Relaxed structures: Pd3AuInSn

One point defect at a time was put into Pd3AuInSn: Pd vacancy (next to 3 Au, 2 In, 3 Pd and 3 Sn); In vacancy. The perfect cell has 36 atoms. Its lattice was held, and the atoms relaxed.

Pd3AuInSn (P3m1), relaxed in PBE (VASP):
{"group": "P3m1", "cell": {"a": 4.62, "c": 5.72}, "sites": [["Au", "1a", 0, 0, 0.5061], ["In", "1c", "2/3", "1/3", 0.7886], ["Pd", "1a", 0, 0, 0.0052], ["Pd", "1b", "1/3", "2/3", 0.712], ["Pd", "1c", "2/3", "1/3", 0.2838], ["Sn", "1b", "1/3", "2/3", 0.2043]]}

A neutral Pd vacancy (next to 3 Au, 2 In, 3 Pd and 3 Sn) in Pd3AuInSn (P3m1), 36-atom cell, relaxed in PBE (VASP):
{"group": "P31m", "cell": {"a": 8.002, "c": 11.441}, "sites": [["Au", "3c", 0, 0.3281, 0.2493], ["Au", "3c", 0, 0.3364, 0.7525], ["In", "1a", 0, 0, 0.391], ["In", "1a", 0, 0, 0.8993], ["In", "2b", "1/3", "2/3", 0.3917], ["In", "2b", "1/3", "2/3", 0.8932], ["Pd", "1a", 0, 0, 0.6425], ["Pd", "2b", "1/3", "2/3", 0.1386], ["Pd", "2b", "1/3", "2/3", 0.6393], ["Pd", "3c", 0, 0.3317, 0.0019], ["Pd", "3c", 0, 0.3356, 0.5002], ["Pd", "3c", 0, 0.6682, 0.3573], ["Pd", "3c", 0, 0.6697, 0.8603], ["Sn", "3c", 0, 0.6675, 0.6043], ["Sn", "3c", 0, 0.6836, 0.108]]}

A neutral In vacancy in Pd3AuInSn (P3m1), 36-atom cell, relaxed in PBE (VASP):
{"group": "P31m", "cell": {"a": 8.002, "c": 11.441}, "sites": [["Au", "3c", 0, 0.3466, 0.7526], ["Au", "3c", 0, 0.3545, 0.2559], ["In", "1a", 0, 0, 0.9201], ["In", "2b", "1/3", "2/3", 0.3851], ["In", "2b", "1/3", "2/3", 0.8874], ["Pd", "1a", 0, 0, 0.1826], ["Pd", "1a", 0, 0, 0.6756], ["Pd", "2b", "1/3", "2/3", 0.1315], ["Pd", "2b", "1/3", "2/3", 0.6323], ["Pd", "3c", 0, 0.3328, 0.0034], ["Pd", "3c", 0, 0.3416, 0.503], ["Pd", "3c", 0, 0.6783, 0.8513], ["Pd", "3c", 0, 0.7098, 0.3554], ["Sn", "3c", 0, 0.675, 0.1037], ["Sn", "3c", 0, 0.681, 0.5933]]}
